Relaxed structures: Ag3InTiSe4

In Ag3InTiSe4, a fraction x of the Ag atoms was replaced by Cu. Every composition used one cell of 9 atoms with 3 of these sites, and the atoms and the lattice relaxed.

Ag3InTiSe4 (P-43m), relaxed in PBEsol (VASP):
{"group": "P-43m", "cell": {"a": 6.238}, "sites": [["Ag", "3c", 0, 0.5, 0.5], ["In", "1a", 0, 0, 0], ["Se", "4e", 0.275, 0.275, 0.275], ["Ti", "1b", 0.5, 0.5, 0.5]]}

Ag3InTiSe4 (P-43m), relaxed in rMS-RPBEl (VASP):
{"group": "P-43m", "cell": {"a": 6.384}, "sites": [["Ag", "3c", 0, 0.5, 0.5], ["In", "1a", 0, 0, 0], ["Se", "4e", 0.2786, 0.2786, 0.2786], ["Ti", "1b", 0.5, 0.5, 0.5]]}

Ag3InTiSe4 (P-43m), relaxed in SCAN (GPAW):
{"group": "P-43m", "cell": {"a": 6.313}, "sites": [["Ag", "3c", 0, 0.5, 0.5], ["In", "1a", 0, 0, 0], ["Se", "4e", 0.2774, 0.2774, 0.2774], ["Ti", "1b", 0.5, 0.5, 0.5]]}

Ag3InTiSe4 (P-43m), relaxed in LDA (SIESTA):
{"group": "P-43m", "cell": {"a": 6.172}, "sites": [["Ag", "3c", 0, 0.5, 0.5], ["In", "1a", 0, 0, 0], ["Se", "4e", 0.2733, 0.2733, 0.2733], ["Ti", "1b", 0.5, 0.5, 0.5]]}

CuAg2InTiSe4 (P-42m), unstable to distortion according to a learned potential, relaxed in PBEsol (VASP):
{"group": "P-42m", "cell": {"a": 6.273, "c": 5.849}, "sites": [["Ag", "2f", 0, 0.5, 0.5], ["Cu", "1d", 0.5, 0.5, 0], ["In", "1a", 0, 0, 0], ["Se", "4n", 0.2831, 0.2831, 0.7472], ["Ti", "1b", 0.5, 0.5, 0.5]]}

CuAg2InTiSe4 (P-42m), unstable to distortion according to a learned potential, relaxed in r2SCAN (VASP):
{"group": "P-42m", "cell": {"a": 6.384, "c": 5.9}, "sites": [["Ag", "2f", 0, 0.5, 0.5], ["Cu", "1d", 0.5, 0.5, 0], ["In", "1a", 0, 0, 0], ["Se", "4n", 0.2861, 0.2861, 0.7462], ["Ti", "1b", 0.5, 0.5, 0.5]]}

CuAg2InTiSe4 (P-42m), unstable to distortion according to a learned potential, relaxed in rMS-RPBEl (VASP):
{"group": "P-42m", "cell": {"a": 6.422, "c": 5.946}, "sites": [["Ag", "2f", 0, 0.5, 0.5], ["Cu", "1d", 0.5, 0.5, 0], ["In", "1a", 0, 0, 0], ["Se", "4n", 0.2865, 0.2865, 0.7454], ["Ti", "1b", 0.5, 0.5, 0.5]]}

CuAg2InTiSe4 (P-42m), unstable to distortion according to a learned potential, relaxed in SCAN (GPAW):
{"group": "P-42m", "cell": {"a": 6.361, "c": 5.874}, "sites": [["Ag", "2f", 0, 0.5, 0.5], ["Cu", "1d", 0.5, 0.5, 0], ["In", "1a", 0, 0, 0], ["Se", "4n", 0.2856, 0.2856, 0.7466], ["Ti", "1b", 0.5, 0.5, 0.5]]}

CuAg2InTiSe4 (P-42m), unstable to distortion according to a learned potential, relaxed in LDA (SIESTA):
{"group": "P-42m", "cell": {"a": 6.217, "c": 5.774}, "sites": [["Ag", "2f", 0, 0.5, 0.5], ["Cu", "1d", 0.5, 0.5, 0], ["In", "1a", 0, 0, 0], ["Se", "4n", 0.2816, 0.2816, 0.7483], ["Ti", "1b", 0.5, 0.5, 0.5]]}

Cu2AgInTiSe4 (P-42m), unstable to distortion according to a learned potential, relaxed in PBEsol (VASP):
{"group": "P-42m", "cell": {"a": 5.865, "c": 6.378}, "sites": [["Ag", "1d", 0.5, 0.5, 0], ["Cu", "2f", 0, 0.5, 0.5], ["In", "1a", 0, 0, 0], ["Se", "4n", 0.2608, 0.2608, 0.2927], ["Ti", "1b", 0.5, 0.5, 0.5]]}

Cu2AgInTiSe4 (P-42m), unstable to distortion according to a learned potential, relaxed in r2SCAN (VASP):
{"group": "P-42m", "cell": {"a": 5.918, "c": 6.509}, "sites": [["Ag", "1d", 0.5, 0.5, 0], ["Cu", "2f", 0, 0.5, 0.5], ["In", "1a", 0, 0, 0], ["Se", "4n", 0.262, 0.262, 0.2959], ["Ti", "1b", 0.5, 0.5, 0.5]]}

Cu2AgInTiSe4 (P-42m), unstable to distortion according to a learned potential, relaxed in rMS-RPBEl (VASP):
{"group": "P-42m", "cell": {"a": 5.964, "c": 6.529}, "sites": [["Ag", "1d", 0.5, 0.5, 0], ["Cu", "2f", 0, 0.5, 0.5], ["In", "1a", 0, 0, 0], ["Se", "4n", 0.2624, 0.2624, 0.2963], ["Ti", "1b", 0.5, 0.5, 0.5]]}

Cu2AgInTiSe4 (P-42m), unstable to distortion according to a learned potential, relaxed in SCAN (GPAW):
{"group": "P-42m", "cell": {"a": 5.896, "c": 6.491}, "sites": [["Ag", "1d", 0.5, 0.5, 0], ["Cu", "2f", 0, 0.5, 0.5], ["In", "1a", 0, 0, 0], ["Se", "4n", 0.2617, 0.2617, 0.2957], ["Ti", "1b", 0.5, 0.5, 0.5]]}

Cu2AgInTiSe4 (P-42m), unstable to distortion according to a learned potential, relaxed in LDA (SIESTA):
{"group": "P-42m", "cell": {"a": 5.807, "c": 6.315}, "sites": [["Ag", "1d", 0.5, 0.5, 0], ["Cu", "2f", 0, 0.5, 0.5], ["In", "1a", 0, 0, 0], ["Se", "4n", 0.2603, 0.2603, 0.2908], ["Ti", "1b", 0.5, 0.5, 0.5]]}

Cu3InTiSe4 (P-43m), unstable to distortion according to a learned potential, relaxed in PBEsol (VASP):
{"group": "P-43m", "cell": {"a": 5.947}, "sites": [["Cu", "3c", 0, 0.5, 0.5], ["In", "1a", 0, 0, 0], ["Se", "4e", 0.2708, 0.2708, 0.2708], ["Ti", "1b", 0.5, 0.5, 0.5]]}

Cu3InTiSe4 (P-43m), unstable to distortion according to a learned potential, relaxed in r2SCAN (VASP):
{"group": "P-43m", "cell": {"a": 6.016}, "sites": [["Cu", "3c", 0, 0.5, 0.5], ["In", "1a", 0, 0, 0], ["Se", "4e", 0.2724, 0.2724, 0.2724], ["Ti", "1b", 0.5, 0.5, 0.5]]}

Cu3InTiSe4 (P-43m), unstable to distortion according to a learned potential, relaxed in rMS-RPBEl (VASP):
{"group": "P-43m", "cell": {"a": 6.054}, "sites": [["Cu", "3c", 0, 0.5, 0.5], ["In", "1a", 0, 0, 0], ["Se", "4e", 0.2727, 0.2727, 0.2727], ["Ti", "1b", 0.5, 0.5, 0.5]]}

Cu3InTiSe4 (P-43m), unstable to distortion according to a learned potential, relaxed in SCAN (GPAW):
{"group": "P-43m", "cell": {"a": 5.998}, "sites": [["Cu", "3c", 0, 0.5, 0.5], ["In", "1a", 0, 0, 0], ["Se", "4e", 0.2723, 0.2723, 0.2723], ["Ti", "1b", 0.5, 0.5, 0.5]]}

Cu3InTiSe4 (P-43m), unstable to distortion according to a learned potential, relaxed in LDA (SIESTA):
{"group": "P-43m", "cell": {"a": 5.897}, "sites": [["Cu", "3c", 0, 0.5, 0.5], ["In", "1a", 0, 0, 0], ["Se", "4e", 0.2702, 0.2702, 0.2702], ["Ti", "1b", 0.5, 0.5, 0.5]]}
